Trigonal CdScS2 from first principles

This crystal was derived from MgScS2 (R-3m) by replacing Mg by Cd.

How was it computed?
We optimised the atoms and lattice with plane-wave r2SCAN in our DFT code, keeping the symmetry. For comparison we relaxed it with the hybrid HSE06 (our DFT code).

Computing times, on virtual CPUs of a shared AMD EPYC server
Method | k-points | One run
r2SCAN (our DFT code) | 12×12×12 | 54 s on 1 CPU
SCAN (GPAW) | 12×12×12 | not given
HSE06 (our DFT code) | 10×10×10 | 28 s on 8 CPUs
One run is the wall time to compute the 4-atom cell from scratch, at fixed geometry with those k-points, plus any analysis of its bands, orbitals and charges, which differs between methods.

A machine-learned potential finds that this structure, once disturbed, distorts and gains at least 98 meV per atom. The formation energy's elemental references include the S8 molecule. The plasma energy is the unscreened one, from the bands' slopes on the Fermi surface, which was sampled on a fine grid of its own, and not on the k-mesh. It is not the plasmon's energy, which is shifted by transitions between bands. Among metals that have been measured, Drude fits to optical data mostly come within 10% of such values for simple and noble metals. They are up to about 40% lower for transition metals and their compounds, and lower still for strongly correlated ones. The mean over directions is a root mean square, and can be far from the value in any one direction: here the values in the basal plane and along c differ by a factor of up to 1.8. The product ρλ of resistivity and mean free path follows from the Fermi surface alone, which was sampled on a fine grid of its own, and not on the k-mesh. It assumes one mean free path λ for all electrons, and gives neither ρ nor λ by itself. The smaller it is, the less resistivity a thin film's or wire's surfaces add. As a guide to real films it is rough: among metals that have been measured, fits to resistivity against thickness match it for some, and are larger for most, at times tenfold. The mean over directions is a harmonic one, and can be far from the value in any one direction: here the values in the basal plane and along c differ by a factor of up to 2.7. HSE06 tends to make a metal's bands too wide and its moments too large, so a GGA is often nearer to measurement.

Where are the atoms?
data_CdScS2
_symmetry_space_group_name_H-M 'R-3m'
_symmetry_Int_Tables_number 166
_cell_length_a 3.694
_cell_length_b 3.694
_cell_length_c 20.483
_cell_angle_alpha 90
_cell_angle_beta 90
_cell_angle_gamma 120
loop_
_atom_site_label
_atom_site_fract_x
_atom_site_fract_y
_atom_site_fract_z
Cd1 0 0 0
S1 0 0 0.2401
Sc1 0 0 0.5

What is known of its stability?
At 0 K, r2SCAN finds no imaginary vibration at the zone centre.

What does the calculation predict?
Formation energy (eV/atom): r2SCAN gives −1.375, HSE06 gives −1.278
Volume per atom (Å³): r2SCAN gives 20.17, HSE06 gives 20.68
Drude plasma energy (mean over directions), in eV: r2SCAN gives 3.28
Resistivity times mean free path, ρλ (mean over directions), in 10⁻¹⁶ Ω m²: r2SCAN gives 16.4

It has no band gap in r2SCAN, and the states at the Fermi level are mainly Sc d and Cd s. It has none in HSE06 either.